Relaxed structures: Bi

The amount of Pb in Bi was varied, by putting it in place of one Bi atom in cells of 32, 16 and 8 atoms. In each cell the atoms and the lattice relaxed.

Bi (R-3m), relaxed in PBE (Quantum ESPRESSO):
{"group": "R-3m", "cell": {"a": 4.579, "c": 12.077}, "sites": [["Bi", "6c", 0, 0, 0.2341]]}

Bi (R-3m), relaxed in r2SCAN+rVV10 (VASP):
{"group": "R-3m", "cell": {"a": 4.532, "c": 11.996}, "sites": [["Bi", "6c", 0, 0, 0.2341]]}

Pb substituting for Bi in Bi (R-3m), 3.12% Pb, relaxed in PBE (Quantum ESPRESSO):
{"group": "R3m", "cell": {"a": 18.26, "c": 12.153}, "sites": [["Bi", "3a", 0, 0, 0.2347], ["Bi", "9b", 0.0024, 0.5012, 0.7626], ["Bi", "9b", 0.0825, 0.1649, 0.9013], ["Bi", "9b", 0.0834, 0.1667, 0.4332], ["Bi", "9b", 0.1669, 0.3337, 0.5675], ["Bi", "9b", 0.1673, 0.0837, 0.101], ["Bi", "9b", 0.1683, 0.0841, 0.5661], ["Bi", "18c", 0.0009, 0.2497, 0.7676], ["Bi", "18c", 0.0012, 0.2508, 0.2347], ["Pb", "3a", 0, 0, 0.7567]]}

Pb substituting for Bi in Bi (R-3m), 3.12% Pb, relaxed in PBEsol (VASP):
{"group": "R3m", "cell": {"a": 18.077, "c": 11.654}, "sites": [["Bi", "3a", 0, 0, 0.2375], ["Bi", "9b", 0.0028, 0.5014, 0.7587], ["Bi", "9b", 0.0816, 0.1631, 0.9041], ["Bi", "9b", 0.0832, 0.1664, 0.4306], ["Bi", "9b", 0.1669, 0.3338, 0.5701], ["Bi", "9b", 0.1677, 0.0838, 0.0985], ["Bi", "9b", 0.1692, 0.0846, 0.5692], ["Bi", "18c", 0.0013, 0.2496, 0.7648], ["Bi", "18c", 0.0014, 0.2511, 0.2381], ["Pb", "3a", 0, 0, 0.7515]]}

Pb substituting for Bi in Bi (R-3m), 3.12% Pb, relaxed in r2SCAN+rVV10 (VASP):
{"group": "R3m", "cell": {"a": 18.044, "c": 12.115}, "sites": [["Bi", "3a", 0, 0, 0.2341], ["Bi", "9b", 0.002, 0.501, 0.7631], ["Bi", "9b", 0.082, 0.164, 0.9005], ["Bi", "9b", 0.0834, 0.1668, 0.4334], ["Bi", "9b", 0.1669, 0.3339, 0.5674], ["Bi", "9b", 0.1673, 0.0837, 0.101], ["Bi", "9b", 0.168, 0.084, 0.5663], ["Bi", "18c", 0.0009, 0.2495, 0.768], ["Bi", "18c", 0.0012, 0.2509, 0.2344], ["Pb", "3a", 0, 0, 0.7562]]}

Pb substituting for Bi in Bi (R-3m), 6.25% Pb, relaxed in PBE (Quantum ESPRESSO):
{"group": "R3m", "cell": {"a": 9.108, "c": 24.243}, "sites": [["Bi", "3a", 0, 0, 0.3817], ["Bi", "3a", 0, 0, 0.6239], ["Bi", "3a", 0, 0, 0.8816], ["Bi", "9b", 0.1674, 0.3349, 0.9488], ["Bi", "9b", 0.1682, 0.3364, 0.4482], ["Bi", "9b", 0.1713, 0.3426, 0.2163], ["Bi", "9b", 0.1716, 0.3431, 0.716], ["Pb", "3a", 0, 0, 0.1246]]}

Pb substituting for Bi in Bi (R-3m), 6.25% Pb, relaxed in PBEsol (VASP):
{"group": "R3m", "cell": {"a": 8.987, "c": 23.451}, "sites": [["Bi", "3a", 0, 0, 0.3803], ["Bi", "3a", 0, 0, 0.627], ["Bi", "3a", 0, 0, 0.8802], ["Bi", "9b", 0.1683, 0.3365, 0.9496], ["Bi", "9b", 0.1689, 0.3377, 0.4491], ["Bi", "9b", 0.173, 0.346, 0.2148], ["Bi", "9b", 0.1736, 0.3471, 0.7147], ["Pb", "3a", 0, 0, 0.1278]]}

Pb substituting for Bi in Bi (R-3m), 6.25% Pb, relaxed in r2SCAN+rVV10 (VASP):
{"group": "R3m", "cell": {"a": 9.013, "c": 24.062}, "sites": [["Bi", "3a", 0, 0, 0.382], ["Bi", "3a", 0, 0, 0.6227], ["Bi", "3a", 0, 0, 0.882], ["Bi", "9b", 0.1674, 0.3349, 0.9492], ["Bi", "9b", 0.1683, 0.3366, 0.4484], ["Bi", "9b", 0.1701, 0.3402, 0.2162], ["Bi", "9b", 0.1711, 0.3422, 0.7162], ["Pb", "3a", 0, 0, 0.1238]]}

Pb substituting for Bi in Bi (R-3m), 12.5% Pb, relaxed in PBE (Quantum ESPRESSO):
{"group": "R3m", "cell": {"a": 9.014, "c": 12.106}, "sites": [["Bi", "3a", 0, 0, 0.7531], ["Bi", "9b", 0.0041, 0.502, 0.2218], ["Bi", "9b", 0.0362, 0.5181, 0.7644], ["Pb", "3a", 0, 0, 0.2884]]}

Pb substituting for Bi in Bi (R-3m), 12.5% Pb, relaxed in PBEsol (VASP):
{"group": "R3m", "cell": {"a": 8.858, "c": 11.71}, "sites": [["Bi", "3a", 0, 0, 0.7421], ["Bi", "9b", 0.002, 0.501, 0.221], ["Bi", "9b", 0.053, 0.5265, 0.7626], ["Pb", "3a", 0, 0, 0.3073]]}

Pb substituting for Bi in Bi (R-3m), 12.5% Pb, relaxed in r2SCAN+rVV10 (VASP):
{"group": "R3m", "cell": {"a": 8.961, "c": 12.084}, "sites": [["Bi", "3a", 0, 0, 0.7601], ["Bi", "9b", 0.0041, 0.502, 0.2273], ["Bi", "9b", 0.0159, 0.508, 0.7653], ["Pb", "3a", 0, 0, 0.2621]]}
